Relaxed structures: Ta2Br5Cl3

One point defect at a time was put into Ta2Br5Cl3: Br vacancy (site 2 of 3); Li interstitial. The perfect cell has 30 atoms. Its lattice was held, and the atoms relaxed.

A neutral Br vacancy (site 2 of 3) in Ta2Br5Cl3 (Cm), 30-atom cell, spin-polarized, relaxed in PBE+D3(BJ):
29
Lattice="5.5979 0 -6.5451 -6.609 0 -6.3867 -6.1035 10.3882 0.0792" pbc="T T T"
Cl -5.803 6.925 -11.973
Br -2.396 5.716 -10.959
Br -2.373 1.8 -10.786
Br -5.002 8.547 -8.719
Br 0.754 1.67 -8.48
Br -5.222 5.145 -8.518
Br -5.327 1.728 -8.388
Cl -8.128 6.989 -7.636
Cl 3.941 0.052 -7.503
Cl -2.148 3.395 -7.424
Cl -1.927 6.91 -7.316
Cl -7.987 10.193 -7.187
Ta -6.357 8.359 -6.766
Ta -6.574 5.505 -6.475
Ta -0.542 1.9 -6.408
Ta -0.548 4.949 -6.434
Ta -0.557 8.886 -6.443
Ta -6.667 1.585 -6.331
Cl -5.321 10.227 -5.477
Cl -5.314 3.55 -5.446
Br -4.925 0.023 -5.262
Br 1.188 3.421 -5.325
Br -4.806 6.973 -5.331
Br -1.867 5.099 -4.355
Br -1.869 8.715 -4.363
Br -1.85 1.583 -4.333
Br -4.842 5.121 -1.975
Br -4.877 8.686 -2
Cl -1.425 3.535 -0.854

A neutral Li interstitial in Ta2Br5Cl3 (Cm), 30-atom cell, spin-polarized, relaxed in PBE+D3(BJ):
31
Lattice="5.5979 0 -6.5451 -6.609 0 -6.3867 -6.1035 10.3882 0.0792" pbc="T T T"
Cl -5.733 6.925 -11.961
Br -2.341 1.719 -10.864
Br -2.38 5.226 -10.84
Li -6.787 6.925 -9.737
Br 0.794 1.752 -8.559
Br -5.31 1.71 -8.48
Br -5.3 5.209 -8.489
Br -5.3 8.642 -8.489
Cl 3.965 0.003 -7.571
Cl -2.139 3.459 -7.492
Cl -8.253 6.925 -7.443
Cl -1.896 6.925 -7.34
Cl -8.017 10.368 -7.286
Ta -0.524 1.928 -6.483
Ta -0.508 4.94 -6.507
Ta -0.508 8.911 -6.507
Ta -6.628 1.534 -6.404
Ta -6.645 5.431 -6.347
Ta -6.645 8.42 -6.347
Cl -5.249 3.491 -5.526
Cl -5.249 10.36 -5.526
Br 1.218 3.441 -5.37
Br -4.885 0.022 -5.291
Br -4.876 6.925 -5.266
Br -1.835 1.743 -4.398
Br -1.825 5.15 -4.36
Br -1.825 8.701 -4.36
Br -7.978 8.625 -4.295
Br -4.769 5.181 -1.995
Br -4.769 8.67 -1.995
Cl -1.408 3.483 -0.9
